Relaxed structures: Sn2AsTe

One point defect at a time was put into Sn2AsTe: Sn-on-As antisite (site 1 of 2); Sn vacancy (next to 6 As); Sn vacancy (next to 6 Te). The perfect cell has 36 atoms. Its lattice was held, and the atoms relaxed.

Sn2AsTe (P-3m1), relaxed in r2SCAN:
{"group": "P-3m1", "cell": {"a": 4.223, "c": 21.454}, "sites": [["As", "1a", 0, 0, 0], ["As", "2d", "1/3", "2/3", 0.1564], ["Sn", "2c", 0, 0, 0.2225], ["Sn", "2d", "1/3", "2/3", 0.4079], ["Sn", "2d", "1/3", "2/3", 0.926], ["Te", "1b", 0, 0, 0.5], ["Te", "2d", "1/3", "2/3", 0.6783]]}

Sn2AsTe (P-3m1), relaxed in PBEsol:
{"group": "P-3m1", "cell": {"a": 4.199, "c": 21.075}, "sites": [["As", "1a", 0, 0, 0], ["As", "2d", "1/3", "2/3", 0.1544], ["Sn", "2c", 0, 0, 0.2226], ["Sn", "2d", "1/3", "2/3", 0.4078], ["Sn", "2d", "1/3", "2/3", 0.9255], ["Te", "1b", 0, 0, 0.5], ["Te", "2d", "1/3", "2/3", 0.6807]]}

A neutral Sn-on-As antisite (site 1 of 2) in Sn2AsTe (P-3m1), 36-atom cell, relaxed in r2SCAN:
{"group": "P-31m", "cell": {"a": 7.315, "c": 21.454}, "sites": [["As", "2c", "1/3", "2/3", 0], ["As", "6k", 0, 0.3397, 0.8443], ["Sn", "1a", 0, 0, 0], ["Sn", "2e", 0, 0, 0.2244], ["Sn", "4h", "1/3", "2/3", 0.2241], ["Sn", "6k", 0, 0.3339, 0.5917], ["Sn", "6k", 0, 0.3494, 0.0763], ["Te", "1b", 0, 0, 0.5], ["Te", "2d", "1/3", "2/3", 0.5], ["Te", "6k", 0, 0.333, 0.3208]]}

A neutral Sn-on-As antisite (site 1 of 2) in Sn2AsTe (P-3m1), 36-atom cell, relaxed in PBEsol:
{"group": "P-31m", "cell": {"a": 7.273, "c": 21.075}, "sites": [["As", "2c", "1/3", "2/3", 0], ["As", "6k", 0, 0.3362, 0.8454], ["Sn", "1a", 0, 0, 0], ["Sn", "2e", 0, 0, 0.2251], ["Sn", "4h", "1/3", "2/3", 0.2244], ["Sn", "6k", 0, 0.3339, 0.5917], ["Sn", "6k", 0, 0.3485, 0.0769], ["Te", "1b", 0, 0, 0.5], ["Te", "2d", "1/3", "2/3", 0.5], ["Te", "6k", 0, 0.3329, 0.3195]]}

A neutral Sn vacancy (next to 6 As) in Sn2AsTe (P-3m1), 36-atom cell, relaxed in r2SCAN:
{"group": "P31m", "cell": {"a": 7.315, "c": 21.454}, "sites": [["As", "1a", 0, 0, 0.8429], ["As", "2b", "1/3", "2/3", 0.8436], ["As", "3c", 0, 0.343, 0.1553], ["As", "3c", 0, 0.6527, 0.9963], ["Sn", "1a", 0, 0, 0.5918], ["Sn", "2b", "1/3", "2/3", 0.0722], ["Sn", "2b", "1/3", "2/3", 0.592], ["Sn", "3c", 0, 0.3337, 0.4065], ["Sn", "3c", 0, 0.3345, 0.9293], ["Sn", "3c", 0, 0.6653, 0.7777], ["Sn", "3c", 0, 0.6674, 0.2171], ["Te", "1a", 0, 0, 0.3246], ["Te", "2b", "1/3", "2/3", 0.3232], ["Te", "3c", 0, 0.332, 0.6818], ["Te", "3c", 0, 0.6652, 0.504]]}

A neutral Sn vacancy (next to 6 As) in Sn2AsTe (P-3m1), 36-atom cell, relaxed in PBEsol:
{"group": "P31m", "cell": {"a": 7.273, "c": 21.075}, "sites": [["As", "1a", 0, 0, 0.8468], ["As", "2b", "1/3", "2/3", 0.8466], ["As", "3c", 0, 0.3412, 0.1535], ["As", "3c", 0, 0.6563, 0.9982], ["Sn", "1a", 0, 0, 0.5916], ["Sn", "2b", "1/3", "2/3", 0.0738], ["Sn", "2b", "1/3", "2/3", 0.5921], ["Sn", "3c", 0, 0.3324, 0.406], ["Sn", "3c", 0, 0.3365, 0.9296], ["Sn", "3c", 0, 0.6657, 0.2181], ["Sn", "3c", 0, 0.6663, 0.7785], ["Te", "1a", 0, 0, 0.3203], ["Te", "2b", "1/3", "2/3", 0.3195], ["Te", "3c", 0, 0.3318, 0.6826], ["Te", "3c", 0, 0.6652, 0.5012]]}

A neutral Sn vacancy (next to 6 Te) in Sn2AsTe (P-3m1), 36-atom cell, relaxed in r2SCAN:
{"group": "P31m", "cell": {"a": 7.315, "c": 21.454}, "sites": [["As", "1a", 0, 0, 0.8474], ["As", "2b", "1/3", "2/3", 0.8467], ["As", "3c", 0, 0.3325, 0.1514], ["As", "3c", 0, 0.6646, 0.9998], ["Sn", "1a", 0, 0, 0.0755], ["Sn", "2b", "1/3", "2/3", 0.0754], ["Sn", "2b", "1/3", "2/3", 0.5969], ["Sn", "3c", 0, 0.3281, 0.9236], ["Sn", "3c", 0, 0.3396, 0.4143], ["Sn", "3c", 0, 0.6549, 0.7736], ["Sn", "3c", 0, 0.6693, 0.2257], ["Te", "1a", 0, 0, 0.3124], ["Te", "2b", "1/3", "2/3", 0.3165], ["Te", "3c", 0, 0.3306, 0.6809], ["Te", "3c", 0, 0.6678, 0.498]]}

A neutral Sn vacancy (next to 6 Te) in Sn2AsTe (P-3m1), 36-atom cell, relaxed in PBEsol:
{"group": "P31m", "cell": {"a": 7.273, "c": 21.075}, "sites": [["As", "1a", 0, 0, 0.8456], ["As", "2b", "1/3", "2/3", 0.847], ["As", "3c", 0, 0.3343, 0.1525], ["As", "3c", 0, 0.6647, 0.9985], ["Sn", "1a", 0, 0, 0.075], ["Sn", "2b", "1/3", "2/3", 0.075], ["Sn", "2b", "1/3", "2/3", 0.5928], ["Sn", "3c", 0, 0.3286, 0.9223], ["Sn", "3c", 0, 0.3404, 0.4138], ["Sn", "3c", 0, 0.6557, 0.7712], ["Sn", "3c", 0, 0.6699, 0.2258], ["Te", "1a", 0, 0, 0.3186], ["Te", "2b", "1/3", "2/3", 0.3196], ["Te", "3c", 0, 0.3268, 0.6809], ["Te", "3c", 0, 0.6711, 0.5018]]}
